Relaxed structures: Hf8O13

Biaxial strain was applied to Hf8O13 in the (10-10) plane. Positive strain is tensile. The atoms and the rest of the lattice relaxed, so that the only stress is the imposed one.

Hf8O13 (R-3), -1.6% biaxial strain in the (10-10) plane, relaxed in PBE (VASP):
{"group": "P-1", "cell": {"a": 6.839, "b": 6.847, "c": 6.878, "alpha": 75.25, "beta": 75.11, "gamma": 73.28}, "sites": [["Hf", "2i", 0.0601, 0.8814, 0.3087], ["Hf", "2i", 0.1238, 0.689, 0.94], ["Hf", "2i", 0.2772, 0.2766, 0.2849], ["Hf", "2i", 0.3072, 0.057, 0.8825], ["O", "1a", 0, 0, 0], ["O", "2i", 0.0356, 0.7926, 0.6397], ["O", "2i", 0.1821, 0.5838, 0.2503], ["O", "2i", 0.2008, 0.356, 0.973], ["O", "2i", 0.2501, 0.1762, 0.5869], ["O", "2i", 0.3602, 0.9658, 0.2043], ["O", "2i", 0.4188, 0.7454, 0.8199]]}

Hf8O13 (R-3), -0.8% biaxial strain in the (10-10) plane, relaxed in PBE (VASP):
{"group": "P-1", "cell": {"a": 6.875, "b": 6.878, "c": 6.894, "alpha": 74.53, "beta": 74.45, "gamma": 73.56}, "sites": [["Hf", "2i", 0.06, 0.8803, 0.3081], ["Hf", "2i", 0.1222, 0.6907, 0.94], ["Hf", "2i", 0.2775, 0.2772, 0.2812], ["Hf", "2i", 0.3074, 0.0586, 0.8808], ["O", "1a", 0, 0, 0], ["O", "2i", 0.0339, 0.7956, 0.6401], ["O", "2i", 0.1805, 0.5833, 0.2496], ["O", "2i", 0.2013, 0.3577, 0.9702], ["O", "2i", 0.2496, 0.1776, 0.5848], ["O", "2i", 0.3598, 0.9667, 0.2029], ["O", "2i", 0.4179, 0.7482, 0.8206]]}

Hf8O13 (R-3), +0.8% biaxial strain in the (10-10) plane, relaxed in PBE (VASP):
{"group": "P-1", "cell": {"a": 6.928, "b": 6.944, "c": 6.947, "alpha": 74.07, "beta": 73.19, "gamma": 73.12}, "sites": [["Hf", "2i", 0.06, 0.3061, 0.8805], ["Hf", "2i", 0.1224, 0.9388, 0.692], ["Hf", "2i", 0.2743, 0.2783, 0.2779], ["Hf", "2i", 0.3072, 0.8781, 0.06], ["O", "1a", 0, 0, 0], ["O", "2i", 0.0348, 0.6389, 0.7982], ["O", "2i", 0.1786, 0.2463, 0.5834], ["O", "2i", 0.2003, 0.9686, 0.3589], ["O", "2i", 0.2482, 0.5823, 0.1775], ["O", "2i", 0.3589, 0.199, 0.9692], ["O", "2i", 0.4191, 0.8198, 0.7516]]}

Hf8O13 (R-3), +1.6% biaxial strain in the (10-10) plane, relaxed in PBE (VASP):
{"group": "P-1", "cell": {"a": 6.945, "b": 6.978, "c": 6.984, "alpha": 74.32, "beta": 72.58, "gamma": 72.44}, "sites": [["Hf", "2i", 0.06, 0.3046, 0.8818], ["Hf", "2i", 0.1241, 0.9377, 0.6914], ["Hf", "2i", 0.2709, 0.2789, 0.2782], ["Hf", "2i", 0.3069, 0.877, 0.06], ["O", "1a", 0, 0, 0], ["O", "2i", 0.0372, 0.6373, 0.798], ["O", "2i", 0.1782, 0.2437, 0.584], ["O", "2i", 0.1992, 0.9696, 0.3585], ["O", "2i", 0.2475, 0.5818, 0.176], ["O", "2i", 0.3585, 0.1967, 0.9707], ["O", "2i", 0.421, 0.8186, 0.7522]]}

Hf8O13 (R-3), +1.6% biaxial strain in the (10-10) plane, other dimensions held, relaxed in PBE (VASP):
{"group": "P-1", "cell": {"a": 6.968, "b": 7.008, "c": 7.008, "alpha": 73.98, "beta": 73.21, "gamma": 73.21}, "sites": [["Hf", "2i", 0.0602, 0.8801, 0.3052], ["Hf", "2i", 0.1224, 0.693, 0.9393], ["Hf", "2i", 0.2738, 0.2774, 0.278], ["Hf", "2i", 0.3063, 0.0605, 0.8781], ["O", "1a", 0, 0, 0], ["O", "2i", 0.0322, 0.8019, 0.6392], ["O", "2i", 0.1791, 0.5828, 0.244], ["O", "2i", 0.1974, 0.3591, 0.9711], ["O", "2i", 0.246, 0.1782, 0.5819], ["O", "2i", 0.3588, 0.9712, 0.1962], ["O", "2i", 0.4193, 0.7548, 0.82]]}
